Trigonal VTi2C2N from first principles

This crystal was derived from HfTi2C2N (P-3m1; itself made from TiC by substitution) by replacing Hf by V.

Method
VASP relaxed the cell in PBEsol, with PBE PAW potentials (C, N, Ti_sv, V_sv), a 520 eV cutoff, Gaussian smearing of 0.1 eV. A copy was also relaxed with the machine-learned potential PET-OMAD-S.

Computing times, on virtual CPUs of a shared server
Method | k-points | One run
PBEsol (VASP) | 13×13×5 | 76 s on 1 CPU
TPSS (VASP) | 13×13×5 | 3.7 min on 1 CPU
PET-OMAD-S | n/a | under 1 s on 1 CPU
One run is the wall time to compute the 6-atom cell from scratch, at fixed geometry with those k-points, plus any analysis of its bands, orbitals and charges, which differs between methods.

The formation energy's elemental references include diamond-cubic C. The plasma energy is the unscreened one, from the bands' slopes on the Fermi surface, which was sampled on a fine grid of its own, and not on the k-mesh. It is not the plasmon's energy, which is shifted by transitions between bands. Among metals that have been measured, Drude fits to optical data mostly come within 10% of such values for simple and noble metals. They are up to about 40% lower for transition metals and their compounds, and lower still for strongly correlated ones. The mean over directions is a root mean square. The product ρλ of resistivity and mean free path follows from the Fermi surface alone, which was sampled on a fine grid of its own, and not on the k-mesh. It assumes one mean free path λ for all electrons, and gives neither ρ nor λ by itself. The smaller it is, the less resistivity a thin film's or wire's surfaces add. As a guide to real films it is rough: among metals that have been measured, fits to resistivity against thickness match it for some, and are larger for most, at times tenfold. The mean over directions is a harmonic one, and can be far from the value in any one direction: here the values in the basal plane and along c differ by a factor of up to 1.6.

Properties
Property | Method and value
Formation energy (eV/atom) | PBEsol gives −1.165, PET-OMAD-S gives −1.189
Volume per atom (Å³) | PBEsol gives 9.30, PET-OMAD-S gives 9.27
Drude plasma energy (mean over directions), in eV | PBEsol gives 4.26
Resistivity times mean free path, ρλ (mean over directions), in 10⁻¹⁶ Ω m² | PBEsol gives 13.6

It has no band gap in PBEsol, and the states at the Fermi level are mainly Ti d and V d.

Stability
At 0 K, PET-OMAD-S finds no imaginary vibration in a supercell of 24 atoms.

Structure
data_VTi2C2N
_symmetry_space_group_name_H-M 'P-3m1'
_symmetry_Int_Tables_number 164
_cell_length_a 2.981
_cell_length_b 2.981
_cell_length_c 7.248
_cell_angle_alpha 90
_cell_angle_beta 90
_cell_angle_gamma 120
loop_
_atom_site_label
_atom_site_fract_x
_atom_site_fract_y
_atom_site_fract_z
C1 0.3333 0.6667 0.1614
N1 0 0 0.5
Ti1 0.6667 0.3333 0.3253
V1 0 0 0